NaLiSe (F-43m)

The starting structure is that of Li2S (Fm-3m), with half of the Li replaced by Na and S replaced by Se in one ordered arrangement.

Method
PBE: plane-wave DFT (VASP), gave the structure
HSE06@PBE: hybrid DFT (GPAW), at the PBE geometry
SevenNet-l3i5: machine-learned potential, relaxed for itself
SCAN: meta-GGA DFT (VASP), at the PBE geometry

Properties
Band gap (eV): PBE gives 2.51, HSE06@PBE gives 3.35, SCAN gives 3.08
Formation energy (eV/atom): PBE gives −1.110, SevenNet-l3i5 gives −1.118
Volume per atom (Å³): PBE gives 22.81, SevenNet-l3i5 gives 22.77
Mean static permittivity: PBE gives 8.6
Bulk modulus (GPa): PBE gives 28, SevenNet-l3i5 gives 26
Harmonic-mean electron mass (m_e): PBE gives 0.262, SCAN gives 0.283
Harmonic-mean hole mass (m_e): PBE gives 0.71, SCAN gives 0.78
Mean electronic permittivity: PBE gives 4.06
Shear modulus (GPa): PBE gives 11, SevenNet-l3i5 gives 12
Highest TO phonon at Γ (cm⁻¹): PBE gives 235, SevenNet-l3i5 gives 233

In PBE the gap is direct; the valence edge is mainly Se p; the conduction edge is mainly Se s and Na s.

Stability
At 0 K, PBE finds no imaginary vibration at the zone centre.

Structure
data_NaLiSe
_symmetry_space_group_name_H-M 'F-43m'
_symmetry_Int_Tables_number 216
_cell_length_a 6.493
_cell_length_b 6.493
_cell_length_c 6.493
_cell_angle_alpha 90
_cell_angle_beta 90
_cell_angle_gamma 90
loop_
_atom_site_label
_atom_site_fract_x
_atom_site_fract_y
_atom_site_fract_z
Li1 0.25 0.25 0.25
Na1 0.25 0.25 0.75
Se1 0 0 0

Computing times, on virtual CPUs of a shared server
Method | k-points | One run
PBE (VASP) | 8×8×8 | not given
SCAN (VASP) | 8×8×8 | not given
HSE06@PBE (GPAW) | 5×5×5 | 41 s on 1 CPU
SevenNet-l3i5 | n/a | under 1 s on 1 CPU
One run is the wall time to compute the 3-atom cell from scratch, at fixed geometry with those k-points, plus any analysis of its bands, orbitals and charges, which differs between methods.